Relaxed structures: InSb

In InSb, a fraction x of the In atoms was replaced by Al. Every composition used one cell of 8 atoms with 4 of these sites, and the atoms and the lattice relaxed.

AlIn3Sb4 (P-43m), relaxed in MS2 (VASP):
{"group": "P-43m", "cell": {"a": 6.426}, "sites": [["Al", "1a", 0, 0, 0], ["In", "3c", 0, 0.5, 0.5], ["Sb", "4e", 0.2421, 0.2421, 0.2421]]}

AlInSb2 (P-4m2), relaxed in MS2 (VASP):
{"group": "P-4m2", "cell": {"a": 4.48, "c": 6.346}, "sites": [["Al", "1a", 0, 0, 0], ["In", "1c", 0.5, 0.5, 0.5], ["Sb", "2g", 0, 0.5, 0.7654]]}

Al3InSb4 (P-43m), relaxed in MS2 (VASP):
{"group": "P-43m", "cell": {"a": 6.254}, "sites": [["Al", "3d", 0, 0, 0.5], ["In", "1b", 0.5, 0.5, 0.5], ["Sb", "4e", 0.2425, 0.2425, 0.7575]]}

AlSb (F-43m), relaxed in MS2 (VASP):
{"group": "F-43m", "cell": {"a": 6.175}, "sites": [["Al", "4a", 0, 0, 0], ["Sb", "4c", 0.25, 0.25, 0.25]]}
